Orthorhombic RhMoO5 from first principles

RhMoO5 was modelled from IrMoO5 (Pmc21; itself made from Ta2O5 by substitution) by replacing Ir by W, then replacing W by Rh.

We optimised the atoms and lattice with plane-wave r2SCAN in our DFT code, keeping the symmetry. For comparison we relaxed it with the hybrid HSE06 (our DFT code), PBEsol (our DFT code) and the machine-learned potential MACE-MPA-0.

Computing times, on virtual CPUs of a shared AMD EPYC server
Method | k-points | One run
r2SCAN (our DFT code) | 9×6×5 | 2.4 min on 1 CPU
r2SCAN (VASP) | 9×6×5 | not given
PBEsol (our DFT code) | 9×6×5 | 2 min on 1 CPU
MS1 (VASP) | 9×6×5 | not given
r2SCAN (our DFT code, second run) | 9×6×5 | 1.9 min on 1 CPU
HSE06 (our DFT code) | 9×6×5 | 2.6 min on 12 CPUs
MACE-MPA-0 | n/a | under 1 s on 1 CPU
PBEsol+DMFT (w2dynamics) | 10×6×6 | not given
One run is the wall time to compute the 14-atom cell from scratch, at fixed geometry with those k-points, plus any analysis of its bands, orbitals and charges, which differs between methods. DMFT's k-points and times are for primitive cells, which can have fewer atoms, and one run covers its bands and all the iterations of its loop.

A machine-learned potential finds that this structure, once disturbed, distorts and gains at least 16 meV per atom. r2SCAN tends to overstate a metal's moments. HSE06 tends to make a metal's bands too wide and its moments too large, so a GGA is often nearer to measurement. The density of states is a broadened average over interpolated bands, and can be 20% or more from the value at the Fermi level itself. The spins were started parallel, and another order may lie lower.

Method | Formation energy (eV/atom) | Spin moment per atom (μB) | Volume per atom (Å³) | Density of states within 0.4 eV of E_F (states/eV per atom)
r2SCAN | −1.392 | 0.09 | 11.32 | 0.30
HSE06 | n/a | 0.15 | n/a | 0.10
PBEsol | −1.336 | 0.05 | 11.20 | 0.36
MACE-MPA-0 | n/a | n/a | 11.98 | n/a

It has no band gap in r2SCAN, and the states at the Fermi level are mainly O p and Rh d. It has none in HSE06 either. Dynamical mean-field theory (PBEsol+DMFT in w2dynamics; U = 3.7 eV and J = 0.53 eV on Mo d; U = 4.5 eV and J = 0.67 eV on Rh d; a static U of 8 eV on O p) describes the paramagnet at 600 K. Such results depend on U and J, and some true Mott insulators stay metals. The paramagnet is a Fermi liquid. It has a mass enhancement of 1.1 and no large unscreened d moment.

At 0 K, MACE-MPA-0 finds it unstable, with imaginary vibration at the zone centre (down to 128i cm⁻¹).

data_RhMoO5
_symmetry_space_group_name_H-M 'Pmma'
_symmetry_Int_Tables_number 51
_cell_length_a 6.89
_cell_length_b 3.749
_cell_length_c 6.138
_cell_angle_alpha 90
_cell_angle_beta 90
_cell_angle_gamma 90
loop_
_atom_site_label
_atom_site_fract_x
_atom_site_fract_y
_atom_site_fract_z
O1 0 0 0
O2 0.25 0 0.5495
O3 0.0531 0.5 0.3213
O4 0.75 0.5 0.146
Mo1 0.25 0.5 0.5375
Rh1 0 0.5 0